Hexagonal Ca3AuAl3Si2 from first principles

This crystal was derived from Ca3NiAl3Si2 (P-62m) by replacing Ni by Au.

r2SCAN: meta-GGA DFT (our DFT code), gave the structure
PBEsol: plane-wave DFT (our DFT code), relaxed for itself
MACE-MPA-0: machine-learned potential, relaxed for itself

Computing times, on virtual CPUs of a shared AMD EPYC server
Method | k-points | One run
r2SCAN (our DFT code) | 5×5×7 | 34 s on 1 CPU
PBEsol (our DFT code) | 5×5×7 | 18 s on 1 CPU
SCAN (VASP) | 5×5×7 | not given
OFR2 (VASP) | 5×5×7 | not given
HSE06 (our DFT code) | 5×5×7 | 46 s on 4 CPUs
HSEsol+SOC (our DFT code) | 5×5×7 | 2.3 min on 12 CPUs
MACE-MPA-0 | n/a | under 1 s on 1 CPU
One run is the wall time to compute the 9-atom cell from scratch, at fixed geometry with those k-points, plus any analysis of its bands, orbitals and charges, which differs between methods.

The density of states is a broadened average over interpolated bands, and can be 20% or more from the value at the Fermi level itself.

The crystal is hexagonal (P-62m). Its primitive cell in JSON:
{"lattice_angstrom": [[6.933, 0.0, 0.0], [-3.4665, 6.0041, 0.0], [0.0, 0.0, 4.381]], "species": ["Al", "Al", "Al", "Si", "Si", "Ca", "Ca", "Ca", "Au"], "fractional": [[0.7583, 0.0, 0.5], [0.2417, 0.2417, 0.5], [0.0, 0.7583, 0.5], [0.3333, 0.6667, 0.5], [0.6667, 0.3333, 0.5], [0.4273, 0.0, 0.0], [0.5727, 0.5727, 0.0], [0.0, 0.4273, 0.0], [0.0, 0.0, 0.0]]}

At 0 K, r2SCAN finds no imaginary vibration in a supercell of 108 atoms.

Property | Method and value
Formation energy (eV/atom) | r2SCAN gives −0.606, PBEsol gives −0.590, MACE-MPA-0 gives −0.525
Volume per atom (Å³) | r2SCAN gives 20.26, PBEsol gives 19.83, MACE-MPA-0 gives 20.25
Bulk modulus (GPa) | PBEsol gives 74, MACE-MPA-0 gives 74
Density of states at E_F (states/eV per atom) | r2SCAN gives 0.16, PBEsol gives 0.23
Shear modulus (GPa) | PBEsol gives 59, MACE-MPA-0 gives 45

It has no band gap in r2SCAN. It has none in HSE06 or HSEsol+SOC either.